Crystal record: Y5Ru4Ni (P4/mmm)

The starting structure is a calculated one from the Alexandria database (agm003639268).

Method
The geometry is from r2SCAN (our DFT code, 500 eV cutoff) under symmetry constraints. Single-point runs followed with the hybrid HSE06 (our DFT code). Values from PBEsol (our DFT code) and the machine-learned potential MACE-MPA-0 follow a separate relaxation.

Computing times, on virtual CPUs of a shared AMD EPYC server
Method | k-points | One run
r2SCAN (our DFT code) | 10×10×2 | 55 s on 1 CPU
r2SCAN (VASP) | 10×10×2 | not given
PBEsol (our DFT code) | 10×10×2 | 46 s on 1 CPU
r2SCAN+rVV10 (our DFT code) | 10×10×2 | 40 s on 1 CPU
HSE06 (our DFT code) | 10×10×2 | 50 s on 8 CPUs
MACE-MPA-0 | n/a | under 1 s on 1 CPU
One run is the wall time to compute the 10-atom cell from scratch, at fixed geometry with those k-points, plus any analysis of its bands, orbitals and charges, which differs between methods.

The properties listed below are for a state with no moment on Ni. HSE06 tends to make a metal's bands too wide and its moments too large, so a GGA is often nearer to measurement. The density of states is a broadened average over interpolated bands, and can be 20% or more from the value at the Fermi level itself.

Structure
The crystal is tetragonal (P4/mmm). Its primitive cell in POSCAR format:
Y5Ru4Ni
1.0
3.3973 0 0
0 3.3973 0
0 0 16.8472
Ni Y Ru
1 5 4
Direct
0.5 0.5 0.5
0 0 0
0 0 0.2011
0 0 0.7989
0 0 0.4001
0 0 0.5999
0.5 0.5 0.1005
0.5 0.5 0.8995
0.5 0.5 0.3044
0.5 0.5 0.6956

Properties
Formation energy (eV/atom): r2SCAN gives −0.340, PBEsol gives −0.278, MACE-MPA-0 gives −0.316
Volume per atom (Å³): r2SCAN gives 19.44, PBEsol gives 18.81, MACE-MPA-0 gives 19.92
Bulk modulus (GPa): PBEsol gives 118, MACE-MPA-0 gives 95
Density of states at E_F (states/eV per atom): r2SCAN gives 0.49, HSE06 gives 0.39, PBEsol gives 0.57
Shear modulus (GPa): PBEsol gives 49, MACE-MPA-0 gives 50
Debye temperature from elasticity (K): PBEsol gives 311, MACE-MPA-0 gives 314
Highest phonon at Γ (cm⁻¹): PBEsol gives 223, MACE-MPA-0 gives 184

It has no band gap in r2SCAN. It has none in HSE06 either.

Stability
At 0 K, PBEsol finds no imaginary vibration at the zone centre.